Relaxed structures: RhAl3S6

In RhAl3S6, a fraction x of the Al atoms was replaced by Sc. Every composition used one cell of 10 atoms with 3 of these sites, and the atoms and the lattice relaxed.

RhAl3S6 (R-3), relaxed in vdW-DF2 (VASP):
{"group": "R-3", "cell": {"a": 6.169, "c": 17.3}, "sites": [["Al", "3a", 0, 0, 0], ["Al", "6c", 0, 0, 0.3185], ["Rh", "3b", 0, 0, 0.5], ["S", "18f", 0.0116, 0.6906, 0.5896]]}

RhAl3S6 (R-3), relaxed in WC (GPAW):
{"group": "R-3", "cell": {"a": 5.989, "c": 16.742}, "sites": [["Al", "3a", 0, 0, 0], ["Al", "6c", 0, 0, 0.3194], ["Rh", "3b", 0, 0, 0.5], ["S", "18f", 0.0126, 0.6537, 0.2542]]}

RhAl3S6 (R-3), relaxed in r2SCAN+D3(BJ) (our DFT code):
{"group": "R-3", "cell": {"a": 5.977, "c": 16.687}, "sites": [["Al", "3a", 0, 0, 0], ["Al", "6c", 0, 0, 0.3195], ["Rh", "3b", 0, 0, 0.5], ["S", "18f", 0.0112, 0.6546, 0.2543]]}

RhScAl2S6 (R-3), relaxed in PBEsol (our DFT code):
{"group": "R-3", "cell": {"a": 6.084, "c": 16.965}, "sites": [["Al", "6c", 0, 0, 0.3179], ["Rh", "3b", 0, 0, 0.5], ["S", "18f", 0.0006, 0.6949, 0.5861], ["Sc", "3a", 0, 0, 0]]}

RhScAl2S6 (R-3), relaxed in vdW-DF2 (VASP):
{"group": "R-3", "cell": {"a": 6.295, "c": 17.525}, "sites": [["Al", "6c", 0, 0, 0.3159], ["Rh", "3b", 0, 0, 0.5], ["S", "18f", 0.0013, 0.6933, 0.4119], ["Sc", "3a", 0, 0, 0]]}

RhScAl2S6 (R-3), relaxed in WC (GPAW):
{"group": "R-3", "cell": {"a": 6.095, "c": 17.004}, "sites": [["Al", "6c", 0, 0, 0.3179], ["Rh", "3b", 0, 0, 0.5], ["S", "18f", 0.0006, 0.6941, 0.5862], ["Sc", "3a", 0, 0, 0]]}

RhScAl2S6 (R-3), relaxed in r2SCAN+D3(BJ) (our DFT code):
{"group": "R-3", "cell": {"a": 6.103, "c": 16.958}, "sites": [["Al", "6c", 0, 0, 0.3184], ["Rh", "3b", 0, 0, 0.5], ["S", "18f", 0.002, 0.3084, 0.4137], ["Sc", "3a", 0, 0, 0]]}

RhScAl2S6 (R-3), relaxed in HSE06 (VASP):
{"group": "R-3", "cell": {"a": 6.111, "c": 17.113}, "sites": [["Al", "6c", 0, 0, 0.3181], ["Rh", "3b", 0, 0, 0.5], ["S", "18f", 0.0019, 0.304, 0.4128], ["Sc", "3a", 0, 0, 0]]}

RhSc2AlS6 (R-3), relaxed in PBEsol (our DFT code):
{"group": "R-3", "cell": {"a": 6.233, "c": 16.334}, "sites": [["Al", "3a", 0, 0, 0], ["Rh", "3b", 0, 0, 0.5], ["S", "18f", 0.0032, 0.638, 0.2493], ["Sc", "6c", 0, 0, 0.3172]]}

RhSc2AlS6 (R-3), relaxed in vdW-DF2 (VASP):
{"group": "R-3", "cell": {"a": 6.447, "c": 17.016}, "sites": [["Al", "3a", 0, 0, 0], ["Rh", "3b", 0, 0, 0.5], ["S", "18f", 0.0027, 0.6394, 0.2518], ["Sc", "6c", 0, 0, 0.3169]]}

RhSc2AlS6 (R-3), relaxed in HSE06 (VASP):
{"group": "R-3", "cell": {"a": 6.278, "c": 16.525}, "sites": [["Al", "3a", 0, 0, 0], ["Rh", "3b", 0, 0, 0.5], ["S", "18f", 0.006, 0.3719, 0.2509], ["Sc", "6c", 0, 0, 0.3139]]}

RhSc3S6 (R-3), relaxed in PBEsol (our DFT code) (doubtful: two programs disagree under PBEsol):
{"group": "R-3", "cell": {"a": 6.291, "c": 16.635}, "sites": [["Rh", "3b", 0, 0, 0.5], ["S", "18f", 0.0135, 0.3194, 0.5804], ["Sc", "3a", 0, 0, 0], ["Sc", "6c", 0, 0, 0.3204]]}

RhSc3S6 (R-3), relaxed in vdW-DF2 (VASP):
{"group": "R-3", "cell": {"a": 6.53, "c": 17.267}, "sites": [["Rh", "3b", 0, 0, 0.5], ["S", "18f", 0.0128, 0.6941, 0.5833], ["Sc", "3a", 0, 0, 0], ["Sc", "6c", 0, 0, 0.319]]}

RhSc3S6 (R-3), relaxed in WC (GPAW):
{"group": "R-3", "cell": {"a": 6.297, "c": 16.675}, "sites": [["Rh", "3b", 0, 0, 0.5], ["S", "18f", 0.0132, 0.6534, 0.2473], ["Sc", "3a", 0, 0, 0], ["Sc", "6c", 0, 0, 0.3205]]}

RhSc3S6 (R-3), relaxed in HSE06 (VASP):
{"group": "R-3", "cell": {"a": 6.375, "c": 16.829}, "sites": [["Rh", "3b", 0, 0, 0.5], ["S", "18f", 0.0162, 0.702, 0.5823], ["Sc", "3a", 0, 0, 0], ["Sc", "6c", 0, 0, 0.3168]]}
